Sr4Mg4SnPb3 (Pm)

This crystal was derived from SrMgSn (Pnma) by replacing 75% of the Sn by Ga in an ordered pattern, then replacing Ga by Pb.

Method
The geometry is from r2SCAN (VASP, 500 eV cutoff) under symmetry constraints. Values from PBEsol (VASP) and the machine-learned potential PET-OMAD-S follow a separate relaxation.

Computing times, on virtual CPUs of a shared Intel Xeon server
Method | k-points | One run
r2SCAN (VASP) | 4×7×4 | not given
r2SCAN (GPAW) | 4×7×4 | 15 min on 8 CPUs
PBEsol (VASP) | 4×7×4 | not given
LAK (VASP) | 4×7×4 | not given
HLE17 (VASP) | 4×7×4 | not given
HSE06 (VASP) | 4×6×4 | not given
PET-OMAD-S | n/a | under 1 s on 1 CPU
One run is the wall time to compute the 12-atom cell from scratch, at fixed geometry with those k-points, plus any analysis of its bands, orbitals and charges, which differs between methods. HSE06 (VASP) takes its exact exchange from every second k-point along each axis.

Properties
Method | Formation energy (eV/atom) | Volume per atom (Å³) | Bulk modulus (GPa)
r2SCAN | −0.625 | 30.25 | n/a
PBEsol | −0.533 | 29.53 | n/a
PET-OMAD-S | −0.533 | 29.52 | 34

It has no band gap in r2SCAN.

Stability
At 0 K, PET-OMAD-S finds no imaginary vibration in a supercell of 24 atoms.

Structure
Monoclinic, Pm (No. 6), with a = 8.254 Å, b = 4.904 Å, c = 8.968 Å, β = 90.1°
Mg 1a (0.645, 0, 0.065), 1b (0.354, 1/2, 0.932), 1b (0.857, 1/2, 0.566), 1a (0.146, 0, 0.437)
Sr 1a (0.512, 0, 0.688), 1b (0.487, 1/2, 0.312), 1b (0.988, 1/2, 0.189), 1a (0.013, 0, 0.811)
Pb 1a (0.776, 0, 0.392), 1b (0.724, 1/2, 0.891), 1a (0.276, 0, 0.108)
Sn 1b (0.222, 1/2, 0.608)